Relaxed structures: Al2Au

In Al2Au, one Au atom in 8 was replaced by Zn, Pd or Pt. All runs used one cell of 24 atoms, in which the atoms and the lattice relaxed.

Zn substituting for Au in Al2Au (Fm-3m), 1 in 8, relaxed in PBEsol (Quantum ESPRESSO):
{"group": "Fm-3m", "cell": {"a": 11.975}, "sites": [["Al", "32f", 0.1247, 0.1247, 0.1247], ["Al", "32f", 0.1248, 0.1248, 0.3752], ["Au", "4b", 0, 0, 0.5], ["Au", "24d", 0, 0.25, 0.25], ["Zn", "4a", 0, 0, 0]]}

Pd substituting for Au in Al2Au (Fm-3m), 1 in 8, relaxed in PBEsol (Quantum ESPRESSO):
{"group": "Fm-3m", "cell": {"a": 11.974}, "sites": [["Al", "32f", 0.1226, 0.1226, 0.1226], ["Al", "32f", 0.1254, 0.1254, 0.3746], ["Au", "4b", 0, 0, 0.5], ["Au", "24d", 0, 0.25, 0.25], ["Pd", "4a", 0, 0, 0]]}

Pt substituting for Au in Al2Au (Fm-3m), 1 in 8, relaxed in PBEsol (Quantum ESPRESSO):
{"group": "Fm-3m", "cell": {"a": 11.976}, "sites": [["Al", "32f", 0.1225, 0.1225, 0.1225], ["Al", "32f", 0.1253, 0.1253, 0.3747], ["Au", "4b", 0, 0, 0.5], ["Au", "24d", 0, 0.25, 0.25], ["Pt", "4a", 0, 0, 0]]}
